Relaxed structures: Tl2ThSnS4

In Tl2ThSnS4, every Tl atom was replaced by K or Cs. Each began in the structure of Tl2ThSnS4, and the atoms and the lattice relaxed within its symmetry.

Tl2ThSnS4 (P2/m), relaxed in r2SCAN (our DFT code):
{"group": "P2/m", "cell": {"a": 7.294, "b": 4.199, "c": 7.742, "beta": 107.78}, "sites": [["S", "2m", 0.2244, 0, 0.7032], ["S", "2n", 0.2502, 0.5, 0.2953], ["Sn", "1g", 0.5, 0, 0.5], ["Th", "1f", 0, 0.5, 0.5], ["Tl", "1a", 0, 0, 0], ["Tl", "1e", 0.5, 0.5, 0]]}

Tl2ThSnS4 (P2/m), relaxed in OFR2 (VASP):
{"group": "P2/m", "cell": {"a": 7.223, "b": 4.156, "c": 7.624, "beta": 107.88}, "sites": [["S", "2m", 0.2256, 0, 0.7053], ["S", "2n", 0.2501, 0.5, 0.2931], ["Sn", "1g", 0.5, 0, 0.5], ["Th", "1f", 0, 0.5, 0.5], ["Tl", "1a", 0, 0, 0], ["Tl", "1e", 0.5, 0.5, 0]]}

K2ThSnS4 (P2/m), relaxed in OFR2 (VASP):
{"group": "P2/m", "cell": {"a": 7.296, "b": 4.177, "c": 7.528, "beta": 108.18}, "sites": [["K", "1a", 0, 0, 0], ["K", "1e", 0.5, 0.5, 0], ["S", "2m", 0.2253, 0, 0.7081], ["S", "2n", 0.2473, 0.5, 0.2909], ["Sn", "1g", 0.5, 0, 0.5], ["Th", "1f", 0, 0.5, 0.5]]}

Cs2ThSnS4 (P2/m), relaxed in r2SCAN (our DFT code):
{"group": "P2/m", "cell": {"a": 7.441, "b": 4.268, "c": 8.359, "beta": 106.81}, "sites": [["Cs", "1a", 0, 0, 0], ["Cs", "1e", 0.5, 0.5, 0], ["S", "2m", 0.2161, 0, 0.6851], ["S", "2n", 0.2529, 0.5, 0.3144], ["Sn", "1g", 0.5, 0, 0.5], ["Th", "1f", 0, 0.5, 0.5]]}

Cs2ThSnS4 (P2/m), relaxed in OFR2 (VASP):
{"group": "P2/m", "cell": {"a": 7.37, "b": 4.223, "c": 8.232, "beta": 106.87}, "sites": [["Cs", "1a", 0, 0, 0], ["Cs", "1e", 0.5, 0.5, 0], ["S", "2m", 0.2171, 0, 0.6866], ["S", "2n", 0.253, 0.5, 0.3125], ["Sn", "1g", 0.5, 0, 0.5], ["Th", "1f", 0, 0.5, 0.5]]}

K2ThSnS4 (P2/m), held on the lattice of Tl2ThSnS4, relaxed in r2SCAN (our DFT code):
{"group": "P2/m", "cell": {"a": 7.294, "b": 4.2, "c": 7.742, "beta": 107.78}, "sites": [["K", "1a", 0, 0, 0], ["K", "1e", 0.5, 0.5, 0], ["S", "2m", 0.2244, 0, 0.7062], ["S", "2n", 0.2471, 0.5, 0.2923], ["Sn", "1g", 0.5, 0, 0.5], ["Th", "1f", 0, 0.5, 0.5]]}

K2ThSnS4 (P2/m), held on the lattice of Tl2ThSnS4, relaxed in PBEsol (our DFT code):
{"group": "P2/m", "cell": {"a": 7.21, "b": 4.148, "c": 7.581, "beta": 107.97}, "sites": [["K", "1a", 0, 0, 0], ["K", "1e", 0.5, 0.5, 0], ["S", "2m", 0.2258, 0, 0.707], ["S", "2n", 0.2481, 0.5, 0.2912], ["Sn", "1g", 0.5, 0, 0.5], ["Th", "1f", 0, 0.5, 0.5]]}

K2ThSnS4 (P2/m), held on the lattice of Tl2ThSnS4, relaxed in r2SCAN+SOC (our DFT code):
{"group": "P2/m", "cell": {"a": 7.287, "b": 4.195, "c": 7.725, "beta": 107.81}, "sites": [["K", "1a", 0, 0, 0], ["K", "1e", 0.5, 0.5, 0], ["S", "2m", 0.2246, 0, 0.7065], ["S", "2n", 0.2471, 0.5, 0.2919], ["Sn", "1g", 0.5, 0, 0.5], ["Th", "1f", 0, 0.5, 0.5]]}

K2ThSnS4 (P2/m), held on the lattice of Tl2ThSnS4, relaxed in OFR2 (VASP):
{"group": "P2/m", "cell": {"a": 7.223, "b": 4.156, "c": 7.625, "beta": 107.89}, "sites": [["K", "1a", 0, 0, 0], ["K", "1e", 0.5, 0.5, 0], ["S", "2m", 0.2255, 0, 0.7078], ["S", "2n", 0.2473, 0.5, 0.2905], ["Sn", "1g", 0.5, 0, 0.5], ["Th", "1f", 0, 0.5, 0.5]]}
